Computed properties of MgZn3O2S2 (C2)

MgZn3O2S2 was built from Zn2OS (I-42d) by replacing 25% of the Zn by Mg in an ordered pattern.

How was it computed?
HSE06: hybrid DFT (our DFT code), gave the structure
r2SCAN: meta-GGA DFT (our DFT code), relaxed for itself
MACE-MPA-0: machine-learned potential, relaxed for itself

Computing times, on virtual CPUs of a shared AMD EPYC server
Method | k-points | One run
HSE06 (our DFT code) | 5×5×5 | 82 s on 2 CPUs
r2SCAN (our DFT code) | 7×7×7 | 1.9 min on 1 CPU
rMS-RPBEl (VASP) | 7×7×7 | not given
TPSS (VASP) | 7×7×7 | not given
HISS (our DFT code) | 3×3×3 | 46 s on 1 CPU
MACE-MPA-0 | n/a | under 1 s on 1 CPU
One run is the wall time to compute the 8-atom cell from scratch, at fixed geometry with those k-points, plus any analysis of its bands, orbitals and charges, which differs between methods. Semilocal runs correct the energies, forces and stresses of HSE06 (our DFT code) and HISS (our DFT code) for a coarse k-mesh, and a single run's time leaves them out.

Where are the atoms?
The crystal is monoclinic (C2). Its primitive cell in POSCAR format:
MgZn3O2S2
1.0
-2.4982 2.5121 4.9228
2.5538 -2.5121 4.9504
2.4982 2.5121 -4.9228
O S Mg Zn
2 2 1 3
Direct
0.7482 0.2485 0.4976
0.9991 0.0015 0.9997
0.2404 0.7506 0.4928
0.4922 0.4994 0.9898
0.7002 0.625 0.5752
0.376 0.9335 0.0563
0.0712 0.125 0.4462
0.8728 0.3165 0.9425

Mg has 2 O at 1.98 and 2 S at 2.44 Å; Zn has 2 O at 2.00 to 2.02 and 2 S at 2.31 to 2.34 Å.

What does the calculation predict?
Property | Method and value
Band gap (eV) | HSE06 gives 2.83, r2SCAN gives 2.10
Volume per atom (Å³) | HSE06 gives 15.66, r2SCAN gives 15.49, MACE-MPA-0 gives 16.05
Bulk modulus (GPa) | MACE-MPA-0 gives 80
Harmonic-mean electron mass (m_e) | r2SCAN gives 0.219
Harmonic-mean hole mass (m_e) | r2SCAN gives 0.65
Shear modulus (GPa) | MACE-MPA-0 gives 30

In HSE06 the gap is direct. The hybrid HISS in our DFT code disagrees on the bulk modulus, giving 106 GPa.

What is known of its stability?
At 0 K, HSE06 finds no imaginary vibration at the zone centre. Its HSE06 energy of mixing from Zn2OS and Mg2OS in the I-42d structure is −3 meV/atom.